Relaxed structures: Pb2Sn2SeTe3

In Pb2Sn2SeTe3, one Se atom in 4 was replaced by Cl or Sb. All runs used one cell of 32 atoms, in which the atoms and the lattice relaxed.

Pb2Sn2SeTe3 (P1), relaxed in PBEsol (our DFT code):
32
Lattice="6.0818 -2.2424 7.5894 7.374 6.638 0.0215 -8.7189 2.2414 7.5359" pbc="T T T"
Pb 5.459 4.405 0.866
Te 3.428 2.23 1.932
Sn 1.317 -0.017 2.711
Sn 1.304 4.423 2.708
Te -0.59 2.236 3.81
Te 6.797 4.434 3.834
Pb 4.687 2.188 4.808
Pb 4.674 6.628 4.806
Te 2.567 -0.001 5.683
Te -4.834 2.241 5.656
Te 2.553 4.439 5.68
Sn 0.556 2.19 6.677
Sn 7.943 4.388 6.701
Sn 0.542 6.63 6.675
Se -1.215 0.021 7.612
Se 6.172 2.219 7.636
Se -8.615 2.263 7.586
Se -1.228 4.461 7.61
Pb 4.154 -0.036 8.432
Pb -3.247 2.206 8.405
Pb 4.141 4.404 8.429
Te 2.109 2.229 9.494
Te 9.496 4.427 9.518
Te 2.096 6.669 9.492
Sn -0.002 -0.017 10.274
Sn -0.015 4.423 10.271
Te -1.909 2.236 11.373
Te 5.478 4.434 11.397
Pb 3.369 2.187 12.371
Pb 3.355 6.627 12.369
Te 1.235 4.438 13.243
Sn -0.763 2.19 14.24

Pb2Sn2SeTe3 (P1), relaxed in optPBE-vdW (VASP):
32
Lattice="6.2423 -2.2613 7.8342 7.5722 6.8366 0.0615 -8.918 2.314 7.77" pbc="T T T"
Se 0.109 0.037 0.108
Pb 5.587 4.533 0.905
Te 3.527 2.316 2.041
Sn 1.326 -0.008 2.736
Sn 1.322 4.554 2.75
Te -0.586 2.32 3.987
Te 6.99 4.595 4.034
Pb 4.794 2.272 4.912
Pb 4.79 6.834 4.927
Te 2.686 0.035 5.933
Te -4.894 2.322 5.901
Te 2.682 4.597 5.948
Sn 0.597 2.255 6.849
Sn 8.174 4.53 6.895
Sn 0.593 6.817 6.863
Se -1.229 0.063 7.91
Se -1.233 4.625 7.924
Se 6.347 2.338 7.957
Pb 4.254 -0.003 8.692
Pb -3.327 2.285 8.66
Pb 4.249 4.559 8.707
Te 2.189 2.342 9.843
Te 9.765 4.616 9.889
Te 2.185 6.904 9.857
Sn -0.012 0.018 10.538
Sn -0.016 4.58 10.553
Te -1.924 2.347 11.789
Te 5.652 4.621 11.836
Pb 3.456 2.298 12.714
Pb 3.452 6.86 12.729
Te 1.344 4.623 13.75
Sn -0.74 2.282 14.651

Cl substituting for Se in Pb2Sn2SeTe3 (P1), 1 in 4, relaxed in PBEsol (our DFT code):
32
Lattice="6.1393 -2.2061 7.5921 7.4222 6.6601 0.0774 -8.7312 2.2629 7.4995" pbc="T T T"
Pb 5.479 4.378 0.953
Te 3.45 2.241 1.936
Sn 1.368 4.458 2.746
Sn 1.41 -0.002 2.894
Te -0.594 2.242 3.782
Te 6.828 4.461 3.846
Pb 4.804 2.215 4.867
Pb 4.752 6.694 4.883
Te -4.868 2.243 5.621
Te 2.592 0.015 5.661
Te 2.573 4.455 5.673
Sn 0.657 6.587 6.642
Sn 0.581 2.241 6.712
Sn 8.015 4.463 6.781
Cl 6.117 -2.194 7.586
Se -1.222 0.03 7.567
Se 6.211 2.261 7.629
Se -1.227 4.458 7.581
Pb -3.192 2.251 8.391
Pb 4.199 0.09 8.513
Pb 4.245 4.469 8.466
Te 2.134 2.26 9.471
Te 9.572 4.476 9.525
Te 2.124 6.701 9.488
Sn 0.076 0.023 10.294
Sn 0.034 4.504 10.29
Te -1.892 2.267 11.334
Te 5.528 4.471 11.401
Pb 3.443 6.716 12.307
Pb 3.456 2.243 12.416
Te 1.269 4.486 13.216
Sn -0.625 2.372 14.2

Cl substituting for Se in Pb2Sn2SeTe3 (P1), 1 in 4, relaxed in optPBE-vdW (VASP):
32
Lattice="6.2812 -2.2637 7.7917 7.6081 6.8339 0.0677 -8.9591 2.3186 7.7168" pbc="T T T"
Pb 5.6 4.494 0.985
Te 3.541 2.302 1.986
Sn 1.391 4.565 2.815
Sn 1.445 -0.006 3.006
Te -0.613 2.299 3.883
Te 6.999 4.577 3.941
Pb 4.911 2.266 4.973
Pb 4.848 6.869 4.996
Te 2.674 0.015 5.809
Te -4.966 2.3 5.793
Te 2.652 4.581 5.835
Sn 0.674 6.735 6.8
Sn 0.579 2.29 6.903
Sn 8.199 4.576 6.958
Se -1.263 0.033 7.782
Se 6.356 2.324 7.827
Se -1.267 4.57 7.789
Cl 13.818 4.581 7.833
Pb -3.3 2.309 8.628
Pb 4.324 4.578 8.698
Pb 4.287 0.09 8.761
Te 2.183 2.311 9.723
Te 2.169 6.872 9.743
Te 9.804 4.595 9.773
Sn 0.055 0.014 10.576
Sn 0.016 4.631 10.564
Te -1.958 2.325 11.656
Te 5.652 4.587 11.705
Pb 3.516 6.894 12.617
Pb 3.515 2.298 12.741
Te 1.309 4.595 13.588
Sn -0.644 2.458 14.57

Sb substituting for Se in Pb2Sn2SeTe3 (P1), 1 in 4, relaxed in PBEsol (our DFT code):
32
Lattice="6.0827 -2.2163 7.5693 7.4024 6.6245 0.0187 -8.7619 2.2443 7.5574" pbc="T T T"
Pb 5.483 4.381 0.894
Te 3.373 2.151 1.927
Sn 1.351 -0.001 2.749
Sn 1.327 4.424 2.772
Te -0.628 2.218 3.816
Te 6.785 4.426 3.812
Pb 4.737 2.214 4.84
Pb 4.71 6.633 4.841
Te -4.87 2.234 5.636
Te 2.56 4.39 5.64
Te 2.555 0.005 5.691
Sn 0.56 2.229 6.695
Sn 7.976 4.415 6.703
Sn 0.56 6.635 6.695
Se -1.259 0.008 7.582
Sb -8.696 2.232 7.578
Se 6.153 2.208 7.596
Se -1.263 4.45 7.59
Pb 4.151 0.008 8.442
Pb -3.26 2.246 8.428
Pb 4.168 4.42 8.445
Te 2.044 6.655 9.412
Te 2.049 2.265 9.484
Te 9.466 4.416 9.486
Sn 0.004 0.017 10.299
Sn 0.001 4.44 10.325
Te -1.953 2.243 11.347
Te 5.47 4.433 11.347
Pb 3.377 2.238 12.384
Pb 3.345 6.68 12.379
Te 1.23 4.479 13.216
Sn -0.761 2.255 14.252

Sb substituting for Se in Pb2Sn2SeTe3 (P1), 1 in 4, relaxed in optPBE-vdW (VASP):
32
Lattice="6.2366 -2.3055 7.7691 7.577 6.828 0.0109 -8.9831 2.32 7.7522" pbc="T T T"
Pb 5.555 4.59 0.908
Te 3.487 2.159 1.984
Sn 1.348 0.063 2.826
Sn 1.329 4.614 2.829
Te -0.627 2.234 3.93
Te 6.979 4.499 3.912
Pb 4.838 2.313 4.928
Pb 4.783 6.869 4.92
Te 2.664 -0.057 5.849
Te -4.931 2.249 5.797
Te 2.671 4.462 5.796
Sn 8.144 4.639 6.849
Sn 0.582 6.925 6.849
Sn 0.545 2.398 6.861
Se 6.316 2.183 7.805
Se -1.267 4.507 7.805
Se 6.314 6.75 7.81
Sb -1.327 9.104 7.794
Pb -3.381 2.358 8.647
Pb 4.25 0.035 8.656
Pb 4.221 4.616 8.678
Te 2.126 2.266 9.741
Te 9.718 4.484 9.737
Te 2.108 6.809 9.659
Sn -0.029 0.041 10.549
Sn -0.04 4.584 10.551
Te -1.978 2.247 11.649
Te 5.62 4.496 11.64
Pb 3.407 2.335 12.671
Pb 3.372 6.906 12.696
Te 1.304 4.548 13.572
Sn -0.848 2.395 14.621
